Computed properties of La2MgScNi4Ga4 (C2/m)

La2MgScNi4Ga4 was modelled from LaScNi2Ga2 (P-3m1) by replacing 50% of the Sc by Mg in an ordered pattern.

The DFT code relaxed the cell in PBEsol, with the DFT code's soft PAW datasets, plane waves to 420 eV, Gaussian smearing of 0.1 eV. A copy was also relaxed with the hybrid HSE06, the machine-learned potential PET-OMat-S and r2SCAN.

Computing times, on virtual CPUs of a shared AMD EPYC server
Method | k-points | One run
PBEsol | 8×8×8 | 2.2 min on 2 CPUs
r2SCAN | 8×8×8 | 3 min on 2 CPUs
HSE06 | 8×8×8 | 2.1 min on 16 CPUs
HSE12s | 8×8×8 | 4.6 min on 16 CPUs
PET-OMat-S | n/a | under 1 s on 1 CPU
One run is the wall time to compute the 12-atom cell from scratch, at fixed geometry with those k-points, plus any analysis of its bands, orbitals and charges, which differs between methods.

The properties listed below are for a state with no moment on Ni. HSE06 tends to make a metal's bands too wide and its moments too large, so a GGA is often nearer to measurement. The density of states is a broadened average over interpolated bands, and can be 20% or more from the value at the Fermi level itself.

Monoclinic, C2/m (No. 12), with a = 15.575 Å, b = 4.226 Å, c = 7.316 Å, β = 118.0°
Mg 2a (0, 0, 0)
Sc 2d (0, 1/2, 1/2)
Ni 4i (0.0882, 0, 0.423), 4i (0.4017, 0, 0.071)
Ga 4i (0.1009, 0, 0.770), 4i (0.5955, 0, 0.258)
La 4i (0.2481, 0, 0.251)

Property | PBEsol | HSE06 | PET-OMat-S | r2SCAN
Formation energy (eV/atom) | −0.540 | −0.562 | −0.542 | −0.553
Volume per atom (Å³) | 17.71 | 18.35 | 18.47 | 18.24
Bulk modulus (GPa) | 93 | n/a | 82 | 91
Density of states within 0.4 eV of E_F (states/eV per atom) | 0.75 | 0.60 | n/a | 0.72
Shear modulus (GPa) | 25 | n/a | 28 | 27
Debye temperature from elasticity (K) | 250 | n/a | 265 | 260

It has no band gap in PBEsol. It has none in HSE06 or HSE12s either.

At 0 K, PBEsol finds no imaginary vibration at the zone centre. Its PBEsol energy of mixing from LaScNi2Ga2 and LaMgNi2Ga2 in the P-3m1 structure is +9 meV/atom.